Relaxed structures: Ti4C3

In Ti4C3, one C atom in 12 (6-fold site) was replaced by N, Si or P. All runs used one cell of 28 atoms, in which the atoms and the lattice relaxed.

N substituting for C (6-fold site) in Ti4C3 (R-3m), 1 in 12, relaxed in PBE (Quantum ESPRESSO):
{"group": "R-3m", "cell": {"a": 7.071, "c": 24.497}, "sites": [["C", "6c", 0, 0, 0.2129], ["C", "9e", 0, 0.5, 0], ["C", "18h", 0.0008, 0.5004, 0.788], ["N", "3a", 0, 0, 0], ["Ti", "6c", 0, 0, 0.127], ["Ti", "6c", 0, 0, 0.2973], ["Ti", "18h", 0.001, 0.5005, 0.1247], ["Ti", "18h", 0.0056, 0.5028, 0.7037]]}

Si substituting for C (6-fold site) in Ti4C3 (R-3m), 1 in 12, relaxed in PBE (Quantum ESPRESSO):
{"group": "R-3m", "cell": {"a": 7.17, "c": 24.941}, "sites": [["C", "6c", 0, 0, 0.2091], ["C", "9e", 0, 0.5, 0], ["C", "18h", 0.0023, 0.5012, 0.212], ["Si", "3a", 0, 0, 0], ["Ti", "6c", 0, 0, 0.1219], ["Ti", "6c", 0, 0, 0.2926], ["Ti", "18h", 0.0028, 0.5014, 0.8724], ["Ti", "18h", 0.0374, 0.5187, 0.2948]]}

P substituting for C (6-fold site) in Ti4C3 (R-3m), 1 in 12, relaxed in PBE (Quantum ESPRESSO):
{"group": "R-3m", "cell": {"a": 7.16, "c": 24.776}, "sites": [["C", "6c", 0, 0, 0.2096], ["C", "9e", 0, 0.5, 0], ["C", "18h", 0.0018, 0.5009, 0.212], ["P", "3a", 0, 0, 0], ["Ti", "6c", 0, 0, 0.1226], ["Ti", "6c", 0, 0, 0.2936], ["Ti", "18h", 0.0022, 0.5011, 0.873], ["Ti", "18h", 0.0298, 0.5149, 0.2953]]}
